Relaxed structures: Ti2NbTa2C5

In Ti2NbTa2C5, one Ti atom in 8 was replaced by Mg, Hf or W. All runs used one cell of 40 atoms, in which the atoms and the lattice relaxed.

Ti2NbTa2C5 (R-3m), relaxed in r2SCAN:
{"group": "R-3m", "cell": {"a": 3.126, "c": 38.221}, "sites": [["C", "3b", 0, 0, 0.5], ["C", "6c", 0, 0, 0.1014], ["C", "6c", 0, 0, 0.2987], ["Nb", "3a", 0, 0, 0], ["Ta", "6c", 0, 0, 0.4015], ["Ti", "6c", 0, 0, 0.1986]]}

Ti2NbTa2C5 (R-3m), relaxed in PBEsol:
{"group": "R-3m", "cell": {"a": 3.106, "c": 37.95}, "sites": [["C", "3b", 0, 0, 0.5], ["C", "6c", 0, 0, 0.1018], ["C", "6c", 0, 0, 0.2987], ["Nb", "3a", 0, 0, 0], ["Ta", "6c", 0, 0, 0.4016], ["Ti", "6c", 0, 0, 0.1985]]}

Ti2NbTa2C5 (R-3m), relaxed in r2SCAN+D3(BJ)-ATM:
{"group": "R-3m", "cell": {"a": 3.119, "c": 38.138}, "sites": [["C", "3b", 0, 0, 0.5], ["C", "6c", 0, 0, 0.1015], ["C", "6c", 0, 0, 0.2987], ["Nb", "3a", 0, 0, 0], ["Ta", "6c", 0, 0, 0.4015], ["Ti", "6c", 0, 0, 0.1985]]}

Mg substituting for Ti in Ti2NbTa2C5 (R-3m), 1 in 8, relaxed in r2SCAN:
{"group": "R3m", "cell": {"a": 6.266, "c": 38.276}, "sites": [["C", "3a", 0, 0, 0.1015], ["C", "3a", 0, 0, 0.2989], ["C", "3a", 0, 0, 0.5001], ["C", "3a", 0, 0, 0.7012], ["C", "3a", 0, 0, 0.8985], ["C", "9b", 0.0002, 0.5001, 0.7013], ["C", "9b", 0.0013, 0.5007, 0.101], ["C", "9b", 0.0098, 0.5049, 0.4989], ["C", "9b", 0.1674, 0.3348, 0.6323], ["C", "9b", 0.1697, 0.3394, 0.2331], ["Mg", "3a", 0, 0, 0.1983], ["Nb", "3a", 0, 0, 0], ["Nb", "9b", 0.001, 0.5005, 0.0002], ["Ta", "3a", 0, 0, 0.4015], ["Ta", "3a", 0, 0, 0.5991], ["Ta", "9b", 0.1669, 0.3337, 0.7348], ["Ta", "9b", 0.1674, 0.3348, 0.9314], ["Ti", "3a", 0, 0, 0.8012], ["Ti", "9b", 0.0017, 0.5009, 0.8018], ["Ti", "9b", 0.1675, 0.3351, 0.5317]]}

Mg substituting for Ti in Ti2NbTa2C5 (R-3m), 1 in 8, relaxed in PBEsol:
{"group": "R3m", "cell": {"a": 6.227, "c": 38.001}, "sites": [["C", "3a", 0, 0, 0.1018], ["C", "3a", 0, 0, 0.2989], ["C", "3a", 0, 0, 0.5001], ["C", "3a", 0, 0, 0.7012], ["C", "3a", 0, 0, 0.8982], ["C", "9b", 0.0002, 0.5001, 0.7012], ["C", "9b", 0.0013, 0.5007, 0.1013], ["C", "9b", 0.01, 0.505, 0.4989], ["C", "9b", 0.1674, 0.3348, 0.6324], ["C", "9b", 0.1698, 0.3396, 0.2328], ["Mg", "3a", 0, 0, 0.1982], ["Nb", "3a", 0, 0, 0], ["Nb", "9b", 0.0007, 0.5003, 0.0002], ["Ta", "3a", 0, 0, 0.4016], ["Ta", "3a", 0, 0, 0.5991], ["Ta", "9b", 0.1669, 0.3337, 0.7349], ["Ta", "9b", 0.1672, 0.3344, 0.9314], ["Ti", "3a", 0, 0, 0.8011], ["Ti", "9b", 0.0013, 0.5007, 0.8018], ["Ti", "9b", 0.1674, 0.3349, 0.5317]]}

Mg substituting for Ti in Ti2NbTa2C5 (R-3m), 1 in 8, relaxed in r2SCAN+D3(BJ)-ATM:
{"group": "R3m", "cell": {"a": 6.252, "c": 38.186}, "sites": [["C", "3a", 0, 0, 0.1015], ["C", "3a", 0, 0, 0.2988], ["C", "3a", 0, 0, 0.4999], ["C", "3a", 0, 0, 0.7011], ["C", "3a", 0, 0, 0.8984], ["C", "9b", 0.0015, 0.5008, 0.701], ["C", "9b", 0.006, 0.503, 0.1003], ["C", "9b", 0.1668, 0.3336, 0.632], ["C", "9b", 0.1674, 0.3347, 0.2323], ["C", "9b", 0.1715, 0.343, 0.8344], ["Mg", "3a", 0, 0, 0.8017], ["Nb", "3a", 0, 0, 0], ["Nb", "9b", 0.1669, 0.3337, 0.3331], ["Ta", "3a", 0, 0, 0.401], ["Ta", "3a", 0, 0, 0.5985], ["Ta", "9b", 0.0003, 0.5001, 0.5985], ["Ta", "9b", 0.0014, 0.5007, 0.402], ["Ti", "3a", 0, 0, 0.1987], ["Ti", "9b", 0.0017, 0.5009, 0.8017], ["Ti", "9b", 0.1675, 0.335, 0.5315]]}

Hf substituting for Ti in Ti2NbTa2C5 (R-3m), 1 in 8, relaxed in r2SCAN:
{"group": "R3m", "cell": {"a": 6.272, "c": 38.381}, "sites": [["C", "3a", 0, 0, 0.101], ["C", "3a", 0, 0, 0.2986], ["C", "3a", 0, 0, 0.5002], ["C", "3a", 0, 0, 0.7009], ["C", "3a", 0, 0, 0.899], ["C", "9b", 0.0006, 0.5003, 0.7009], ["C", "9b", 0.0053, 0.5026, 0.1005], ["C", "9b", 0.1667, 0.3334, 0.632], ["C", "9b", 0.1671, 0.3341, 0.2323], ["C", "9b", 0.1703, 0.3406, 0.8342], ["Hf", "3a", 0, 0, 0.8014], ["Nb", "3a", 0, 0, 0.9998], ["Nb", "9b", 0.0008, 0.5004, 0.9999], ["Ta", "3a", 0, 0, 0.4009], ["Ta", "3a", 0, 0, 0.5988], ["Ta", "9b", 0.1667, 0.3334, 0.9319], ["Ta", "9b", 0.1676, 0.3351, 0.734], ["Ti", "3a", 0, 0, 0.1991], ["Ti", "9b", 0.0005, 0.5003, 0.8016], ["Ti", "9b", 0.0023, 0.5012, 0.1993]]}

Hf substituting for Ti in Ti2NbTa2C5 (R-3m), 1 in 8, relaxed in PBEsol:
{"group": "R3m", "cell": {"a": 6.233, "c": 38.115}, "sites": [["C", "3a", 0, 0, 0.1014], ["C", "3a", 0, 0, 0.2987], ["C", "3a", 0, 0, 0.5002], ["C", "3a", 0, 0, 0.7009], ["C", "3a", 0, 0, 0.8986], ["C", "9b", 0.0007, 0.5003, 0.7008], ["C", "9b", 0.0057, 0.5028, 0.1008], ["C", "9b", 0.1667, 0.3334, 0.6321], ["C", "9b", 0.167, 0.3341, 0.232], ["C", "9b", 0.1704, 0.3409, 0.8342], ["Hf", "3a", 0, 0, 0.8014], ["Nb", "3a", 0, 0, 0.9998], ["Nb", "9b", 0.0004, 0.5002, 0.9999], ["Ta", "3a", 0, 0, 0.4008], ["Ta", "3a", 0, 0, 0.5987], ["Ta", "9b", 0.1667, 0.3333, 0.9319], ["Ta", "9b", 0.1675, 0.3349, 0.7342], ["Ti", "3a", 0, 0, 0.1993], ["Ti", "9b", 0.0004, 0.5002, 0.8016], ["Ti", "9b", 0.0022, 0.5011, 0.1993]]}

Hf substituting for Ti in Ti2NbTa2C5 (R-3m), 1 in 8, relaxed in r2SCAN+D3(BJ)-ATM:
{"group": "R3m", "cell": {"a": 6.259, "c": 38.296}, "sites": [["C", "3a", 0, 0, 0.1011], ["C", "3a", 0, 0, 0.2991], ["C", "3a", 0, 0, 0.4998], ["C", "3a", 0, 0, 0.7014], ["C", "3a", 0, 0, 0.8989], ["C", "9b", 0.0001, 0.5, 0.7013], ["C", "9b", 0.0008, 0.5004, 0.101], ["C", "9b", 0.0073, 0.5036, 0.4992], ["C", "9b", 0.167, 0.334, 0.6325], ["C", "9b", 0.1693, 0.3387, 0.2328], ["Hf", "3a", 0, 0, 0.1986], ["Nb", "3a", 0, 0, 0.0002], ["Nb", "9b", 0.167, 0.3341, 0.3334], ["Ta", "3a", 0, 0, 0.4012], ["Ta", "3a", 0, 0, 0.5991], ["Ta", "9b", 0.0001, 0.5, 0.4014], ["Ta", "9b", 0.0018, 0.5009, 0.5993], ["Ti", "3a", 0, 0, 0.8009], ["Ti", "9b", 0.1669, 0.3338, 0.5317], ["Ti", "9b", 0.1678, 0.3356, 0.134]]}

W substituting for Ti in Ti2NbTa2C5 (R-3m), 1 in 8, relaxed in r2SCAN:
{"group": "R3m", "cell": {"a": 6.251, "c": 38.209}, "sites": [["C", "3a", 0, 0, 0.1016], ["C", "3a", 0, 0, 0.2986], ["C", "3a", 0, 0, 0.5001], ["C", "3a", 0, 0, 0.7013], ["C", "3a", 0, 0, 0.8985], ["C", "9b", 0, 0.5, 0.7014], ["C", "9b", 0.0002, 0.5001, 0.1015], ["C", "9b", 0.0004, 0.5002, 0.2986], ["C", "9b", 0.1668, 0.3336, 0.2316], ["C", "9b", 0.1677, 0.3354, 0.8335], ["Nb", "3a", 0, 0, 0.0004], ["Nb", "9b", 0.0004, 0.5002, 0.9999], ["Ta", "3a", 0, 0, 0.4011], ["Ta", "3a", 0, 0, 0.5978], ["Ta", "9b", 0.0002, 0.5001, 0.4016], ["Ta", "9b", 0.0007, 0.5004, 0.5988], ["Ti", "3a", 0, 0, 0.8023], ["Ti", "9b", 0.001, 0.5005, 0.1987], ["Ti", "9b", 0.167, 0.3339, 0.1345], ["W", "3a", 0, 0, 0.1984]]}

W substituting for Ti in Ti2NbTa2C5 (R-3m), 1 in 8, relaxed in PBEsol:
{"group": "R3m", "cell": {"a": 6.211, "c": 37.957}, "sites": [["C", "3a", 0, 0, 0.1019], ["C", "3a", 0, 0, 0.2987], ["C", "3a", 0, 0, 0.5001], ["C", "3a", 0, 0, 0.7012], ["C", "3a", 0, 0, 0.8982], ["C", "9b", 0, 0.5, 0.7013], ["C", "9b", 0.0002, 0.5001, 0.1017], ["C", "9b", 0.0003, 0.5002, 0.2987], ["C", "9b", 0.1669, 0.3338, 0.2314], ["C", "9b", 0.1675, 0.3349, 0.8334], ["Nb", "3a", 0, 0, 0.0003], ["Nb", "9b", 0.0003, 0.5002, 0.9999], ["Ta", "3a", 0, 0, 0.4013], ["Ta", "3a", 0, 0, 0.5979], ["Ta", "9b", 0.0001, 0.5001, 0.4017], ["Ta", "9b", 0.0007, 0.5004, 0.5987], ["Ti", "3a", 0, 0, 0.8021], ["Ti", "9b", 0.0009, 0.5004, 0.1987], ["Ti", "9b", 0.167, 0.334, 0.1345], ["W", "3a", 0, 0, 0.1983]]}

W substituting for Ti in Ti2NbTa2C5 (R-3m), 1 in 8, relaxed in r2SCAN+D3(BJ)-ATM:
{"group": "R3m", "cell": {"a": 6.238, "c": 38.129}, "sites": [["C", "3a", 0, 0, 0.1016], ["C", "3a", 0, 0, 0.2987], ["C", "3a", 0, 0, 0.4999], ["C", "3a", 0, 0, 0.7014], ["C", "3a", 0, 0, 0.8984], ["C", "9b", 0.0003, 0.5001, 0.1017], ["C", "9b", 0.002, 0.501, 0.4999], ["C", "9b", 0.1667, 0.3334, 0.632], ["C", "9b", 0.1667, 0.3335, 0.2318], ["C", "9b", 0.1669, 0.3337, 0.0347], ["Nb", "3a", 0, 0, 0.9996], ["Nb", "9b", 0.1668, 0.3337, 0.3334], ["Ta", "3a", 0, 0, 0.4022], ["Ta", "3a", 0, 0, 0.5989], ["Ta", "9b", 0.1667, 0.3335, 0.9317], ["Ta", "9b", 0.167, 0.3341, 0.7346], ["Ti", "3a", 0, 0, 0.1977], ["Ti", "9b", 0.0006, 0.5003, 0.1988], ["Ti", "9b", 0.1672, 0.3343, 0.1346], ["W", "3a", 0, 0, 0.8016]]}
